Trigonal In6As4SbP from first principles

In6As4SbP was built from In3As2Sb (P3m1; itself made from InAs by substitution) by making a 1 + 1 superlattice of Sb and P (0001) planes ({111} on the underlying cubic axes).

We optimised the atoms and lattice with plane-wave PBEsol in VASP, keeping the symmetry. We then ran the hybrid PBE0 (VASP) on the result. For comparison we relaxed it with the machine-learned potential PET-OMAD-S.

Computing times, on virtual CPUs of a shared server
Method | k-points | One run
PBEsol (VASP) | 7×7×1 | 3.2 min on 1 CPU
PBE0 (VASP) | 4×4×1 | 4.2 min on 8 CPUs
PET-OMAD-S | n/a | under 1 s on 1 CPU
One run is the wall time to compute the 12-atom cell from scratch, at fixed geometry with those k-points, plus any analysis of its bands, orbitals and charges, which differs between methods.

The formation energy's elemental references include orthorhombic P.

The crystal is trigonal (P3m1). Its primitive cell in extended XYZ format, in Å:
12
Lattice="4.3311 0 0 -2.1655 3.7508 0 0 0 21.2655" pbc="T T T"
As 0 2.501 3.72
As 0 2.501 14.044
As 2.166 1.25 7.222
As 2.166 1.25 17.548
In 0 2.501 1.099
In 0 2.501 11.403
In 2.166 1.25 4.587
In 2.166 1.25 14.906
In 0 0 8.091
In 0 0 18.415
P 0 0 10.645
Sb 0 0 21.231

Property | Method and value
Band gap (eV) | PBEsol gives 0.00, PBE0 gives 0.51
Formation energy (eV/atom) | PBEsol gives −0.157, PET-OMAD-S gives −0.161
Volume per atom (Å³) | PBEsol gives 28.79, PET-OMAD-S gives 28.76
Bulk modulus (GPa) | PET-OMAD-S gives 52

It has no band gap in PBEsol. mBJ in the program VASP has no result, as it failed a test of convergence.

At 0 K, PET-OMAD-S finds no imaginary vibration in a supercell of 48 atoms.